Relaxed structures: Pb3Sn2O7

Hydrostatic pressure was applied to Pb3Sn2O7. The atoms and the lattice relaxed at each pressure.

Pb3Sn2O7 (I4/mmm), unstable to distortion according to a learned potential, relaxed in optB88-vdW (CP2K):
{"group": "I4/mmm", "cell": {"a": 4.15, "c": 21.234}, "sites": [["O", "2b", 0, 0, 0.5], ["O", "4e", 0, 0, 0.3032], ["O", "8g", 0, 0.5, 0.097], ["Pb", "2a", 0, 0, 0], ["Pb", "4e", 0, 0, 0.1886], ["Sn", "4e", 0, 0, 0.4017]]}

Pb3Sn2O7 (I4/mmm), at 5 GPa, relaxed in PBEsol (VASP):
{"group": "I4/mmm", "cell": {"a": 4.032, "c": 20.6}, "sites": [["O", "2b", 0, 0, 0.5], ["O", "4e", 0, 0, 0.3017], ["O", "8g", 0, 0.5, 0.0966], ["Pb", "2a", 0, 0, 0], ["Pb", "4e", 0, 0, 0.188], ["Sn", "4e", 0, 0, 0.4013]]}

Pb3Sn2O7 (I4/mmm), at 5 GPa, relaxed in optB88-vdW (CP2K):
{"group": "I4/mmm", "cell": {"a": 4.092, "c": 20.994}, "sites": [["O", "2b", 0, 0, 0.5], ["O", "4e", 0, 0, 0.3024], ["O", "8g", 0, 0.5, 0.0969], ["Pb", "2a", 0, 0, 0], ["Pb", "4e", 0, 0, 0.1889], ["Sn", "4e", 0, 0, 0.4016]]}

Pb3Sn2O7 (I4/mmm), at 10 GPa, relaxed in PBEsol (VASP):
{"group": "I4/mmm", "cell": {"a": 3.992, "c": 20.422}, "sites": [["O", "2b", 0, 0, 0.5], ["O", "4e", 0, 0, 0.3012], ["O", "8g", 0, 0.5, 0.0965], ["Pb", "2a", 0, 0, 0], ["Pb", "4e", 0, 0, 0.188], ["Sn", "4e", 0, 0, 0.4012]]}

Pb3Sn2O7 (I4/mmm), at 10 GPa, relaxed in optB88-vdW (CP2K):
{"group": "I4/mmm", "cell": {"a": 4.045, "c": 20.791}, "sites": [["O", "2b", 0, 0, 0.5], ["O", "4e", 0, 0, 0.302], ["O", "8g", 0, 0.5, 0.0968], ["Pb", "2a", 0, 0, 0], ["Pb", "4e", 0, 0, 0.189], ["Sn", "4e", 0, 0, 0.4015]]}

Pb3Sn2O7 (I4/mmm), at 15 GPa, relaxed in PBEsol (VASP):
{"group": "I4/mmm", "cell": {"a": 3.957, "c": 20.262}, "sites": [["O", "2b", 0, 0, 0.5], ["O", "4e", 0, 0, 0.3007], ["O", "8g", 0, 0.5, 0.0963], ["Pb", "2a", 0, 0, 0], ["Pb", "4e", 0, 0, 0.1879], ["Sn", "4e", 0, 0, 0.401]]}

Pb3Sn2O7 (I4/mmm), at 15 GPa, relaxed in optB88-vdW (CP2K):
{"group": "I4/mmm", "cell": {"a": 4.004, "c": 20.611}, "sites": [["O", "2b", 0, 0, 0.5], ["O", "4e", 0, 0, 0.3016], ["O", "8g", 0, 0.5, 0.0967], ["Pb", "2a", 0, 0, 0], ["Pb", "4e", 0, 0, 0.189], ["Sn", "4e", 0, 0, 0.4014]]}
